Relaxed structures: BaCu2S2

In BaCu2S2, every Ba atom was replaced by Ca, Sr or Pb. Each began in the structure of BaCu2S2, and the atoms and the lattice relaxed within its symmetry.

BaCu2S2 (I4/mmm), relaxed in AM05 (Quantum ESPRESSO):
{"group": "I4/mmm", "cell": {"a": 3.847, "c": 12.417}, "sites": [["Ba", "2a", 0, 0, 0], ["Cu", "4d", 0, 0.5, 0.25], ["S", "4e", 0, 0, 0.3604]]}

BaCu2S2 (I4/mmm), relaxed in rSCAN (GPAW):
{"group": "I4/mmm", "cell": {"a": 3.898, "c": 12.662}, "sites": [["Ba", "2a", 0, 0, 0], ["Cu", "4d", 0, 0.5, 0.25], ["S", "4e", 0, 0, 0.3599]]}

CaCu2S2 (I4/mmm), unstable to distortion according to a learned potential, relaxed in r2SCAN (our DFT code):
{"group": "I4/mmm", "cell": {"a": 3.657, "c": 12.47}, "sites": [["Ca", "2a", 0, 0, 0], ["Cu", "4d", 0, 0.5, 0.25], ["S", "4e", 0, 0, 0.3732]]}

CaCu2S2 (I4/mmm), unstable to distortion according to a learned potential, relaxed in PBEsol (our DFT code):
{"group": "I4/mmm", "cell": {"a": 3.629, "c": 12.248}, "sites": [["Ca", "2a", 0, 0, 0], ["Cu", "4d", 0, 0.5, 0.25], ["S", "4e", 0, 0, 0.374]]}

CaCu2S2 (I4/mmm), unstable to distortion according to a learned potential, relaxed in AM05 (Quantum ESPRESSO):
{"group": "I4/mmm", "cell": {"a": 3.624, "c": 12.231}, "sites": [["Ca", "2a", 0, 0, 0], ["Cu", "4d", 0, 0.5, 0.25], ["S", "4e", 0, 0, 0.374]]}

CaCu2S2 (I4/mmm), unstable to distortion according to a learned potential, relaxed in rSCAN (GPAW):
{"group": "I4/mmm", "cell": {"a": 3.658, "c": 12.488}, "sites": [["Ca", "2a", 0, 0, 0], ["Cu", "4d", 0, 0.5, 0.25], ["S", "4e", 0, 0, 0.3737]]}

SrCu2S2 (I4/mmm), relaxed in AM05 (Quantum ESPRESSO):
{"group": "I4/mmm", "cell": {"a": 3.736, "c": 12.28}, "sites": [["Cu", "4d", 0, 0.5, 0.25], ["S", "4e", 0, 0, 0.3678], ["Sr", "2a", 0, 0, 0]]}

SrCu2S2 (I4/mmm), relaxed in rSCAN (GPAW):
{"group": "I4/mmm", "cell": {"a": 3.772, "c": 12.528}, "sites": [["Cu", "4d", 0, 0.5, 0.25], ["S", "4e", 0, 0, 0.3676], ["Sr", "2a", 0, 0, 0]]}

PbCu2S2 (I4/mmm), unstable to distortion according to a learned potential, relaxed in PBEsol (our DFT code):
{"group": "I4/mmm", "cell": {"a": 3.683, "c": 12.723}, "sites": [["Cu", "4d", 0, 0.5, 0.25], ["Pb", "2a", 0, 0, 0], ["S", "4e", 0, 0, 0.3671]]}

PbCu2S2 (I4/mmm), unstable to distortion according to a learned potential, relaxed in AM05 (Quantum ESPRESSO):
{"group": "I4/mmm", "cell": {"a": 3.678, "c": 12.714}, "sites": [["Cu", "4d", 0, 0.5, 0.25], ["Pb", "2a", 0, 0, 0], ["S", "4e", 0, 0, 0.3671]]}

PbCu2S2 (I4/mmm), unstable to distortion according to a learned potential, relaxed in rSCAN (GPAW):
{"group": "I4/mmm", "cell": {"a": 3.723, "c": 12.916}, "sites": [["Cu", "4d", 0, 0.5, 0.25], ["Pb", "2a", 0, 0, 0], ["S", "4e", 0, 0, 0.3665]]}

SrCu2S2 (I4/mmm), held on the lattice of BaCu2S2, relaxed in r2SCAN (our DFT code):
{"group": "I4/mmm", "cell": {"a": 3.888, "c": 12.64}, "sites": [["Cu", "4d", 0, 0.5, 0.25], ["S", "4e", 0, 0, 0.3644], ["Sr", "2a", 0, 0, 0]]}

SrCu2S2 (I4/mmm), held on the lattice of BaCu2S2, relaxed in PBEsol (our DFT code):
{"group": "I4/mmm", "cell": {"a": 3.838, "c": 12.404}, "sites": [["Cu", "4d", 0, 0.5, 0.25], ["S", "4e", 0, 0, 0.3653], ["Sr", "2a", 0, 0, 0]]}

SrCu2S2 (I4/mmm), held on the lattice of BaCu2S2, relaxed in AM05 (Quantum ESPRESSO):
{"group": "I4/mmm", "cell": {"a": 3.847, "c": 12.42}, "sites": [["Cu", "4d", 0, 0.5, 0.25], ["S", "4e", 0, 0, 0.3647], ["Sr", "2a", 0, 0, 0]]}

SrCu2S2 (I4/mmm), held on the lattice of BaCu2S2, relaxed in rSCAN (GPAW):
{"group": "I4/mmm", "cell": {"a": 3.898, "c": 12.662}, "sites": [["Cu", "4d", 0, 0.5, 0.25], ["S", "4e", 0, 0, 0.3646], ["Sr", "2a", 0, 0, 0]]}
